Relaxed structures: TiO2

In TiO2, every Ti atom was replaced by Ge, Sn or Hf. Each began in the structure of TiO2, and the atoms and the lattice relaxed within its symmetry.

HfO2 (P42/mnm), held on the lattice of TiO2, relaxed in PBE (VASP):
{"group": "P4_2/mnm", "cell": {"a": 4.647, "c": 2.968}, "sites": [["Hf", "2b", 0, 0, 0.5], ["O", "4g", 0.2002, 0.7998, 0]]}
